Relaxed structures: AgCuBr2

In AgCuBr2, every Ag atom was replaced by Li, Au or Hg. Each began in the structure of AgCuBr2, and the atoms and the lattice relaxed within its symmetry.

AuCuBr2 (P-4m2), held on the lattice of AgCuBr2, relaxed in PBE+D3(BJ) (VASP) (doubtful):
{"group": "P-4m2", "cell": {"a": 4.036, "c": 5.777}, "sites": [["Au", "1b", 0.5, 0.5, 0], ["Br", "2g", 0, 0.5, 0.6935], ["Cu", "1a", 0, 0, 0]]}
